Relaxed structures: FeCoNi2

Biaxial strain was applied to FeCoNi2 in the (010) plane. Positive strain is tensile. The atoms and the rest of the lattice relaxed, so that the only stress is the imposed one.

FeCoNi2 (Pmm2), +0.8% biaxial strain in the (010) plane, spin-polarized, relaxed in PBEsol (VASP):
{"group": "Pmm2", "cell": {"a": 3.472, "b": 3.501, "c": 10.506}, "sites": [["Co", "1b", 0, 0.5, 0.4994], ["Co", "1b", 0, 0.5, 0.8336], ["Co", "1c", 0.5, 0, 0.8332], ["Fe", "1a", 0, 0, 0.3351], ["Fe", "1a", 0, 0, 0.6677], ["Fe", "1a", 0, 0, 0.9973], ["Ni", "1b", 0, 0.5, 0.1669], ["Ni", "1c", 0.5, 0, 0.1674], ["Ni", "1c", 0.5, 0, 0.4995], ["Ni", "1d", 0.5, 0.5, 0.0011], ["Ni", "1d", 0.5, 0.5, 0.3338], ["Ni", "1d", 0.5, 0.5, 0.6651]]}

FeCoNi2 (Pmm2), +1.6% biaxial strain in the (010) plane, spin-polarized, relaxed in PBEsol (VASP):
{"group": "Pmm2", "cell": {"a": 3.44, "b": 3.529, "c": 10.59}, "sites": [["Co", "1b", 0, 0.5, 0.4994], ["Co", "1b", 0, 0.5, 0.8335], ["Co", "1c", 0.5, 0, 0.8332], ["Fe", "1a", 0, 0, 0.335], ["Fe", "1a", 0, 0, 0.6677], ["Fe", "1a", 0, 0, 0.9974], ["Ni", "1b", 0, 0.5, 0.1669], ["Ni", "1c", 0.5, 0, 0.1674], ["Ni", "1c", 0.5, 0, 0.4995], ["Ni", "1d", 0.5, 0.5, 0.0012], ["Ni", "1d", 0.5, 0.5, 0.3338], ["Ni", "1d", 0.5, 0.5, 0.665]]}

FeCoNi2 (Pmm2), +2.4% biaxial strain in the (010) plane, spin-polarized, relaxed in PBEsol (VASP):
{"group": "Pmm2", "cell": {"a": 3.408, "b": 3.557, "c": 10.673}, "sites": [["Co", "1b", 0, 0.5, 0.4994], ["Co", "1b", 0, 0.5, 0.8335], ["Co", "1c", 0.5, 0, 0.8332], ["Fe", "1a", 0, 0, 0.3349], ["Fe", "1a", 0, 0, 0.6677], ["Fe", "1a", 0, 0, 0.9975], ["Ni", "1b", 0, 0.5, 0.167], ["Ni", "1c", 0.5, 0, 0.1674], ["Ni", "1c", 0.5, 0, 0.4996], ["Ni", "1d", 0.5, 0.5, 0.0012], ["Ni", "1d", 0.5, 0.5, 0.3339], ["Ni", "1d", 0.5, 0.5, 0.6649]]}

FeCoNi2 (Pmm2), +2.4% biaxial strain in the (010) plane, other dimensions held, spin-polarized, relaxed in PBEsol (VASP):
{"group": "Pmm2", "cell": {"a": 3.503, "b": 3.557, "c": 10.673}, "sites": [["Co", "1b", 0, 0.5, 0.4994], ["Co", "1b", 0, 0.5, 0.8335], ["Co", "1c", 0.5, 0, 0.8331], ["Fe", "1a", 0, 0, 0.3352], ["Fe", "1a", 0, 0, 0.6677], ["Fe", "1a", 0, 0, 0.9971], ["Ni", "1b", 0, 0.5, 0.1669], ["Ni", "1c", 0.5, 0, 0.1675], ["Ni", "1c", 0.5, 0, 0.4995], ["Ni", "1d", 0.5, 0.5, 0.0012], ["Ni", "1d", 0.5, 0.5, 0.3339], ["Ni", "1d", 0.5, 0.5, 0.6649]]}
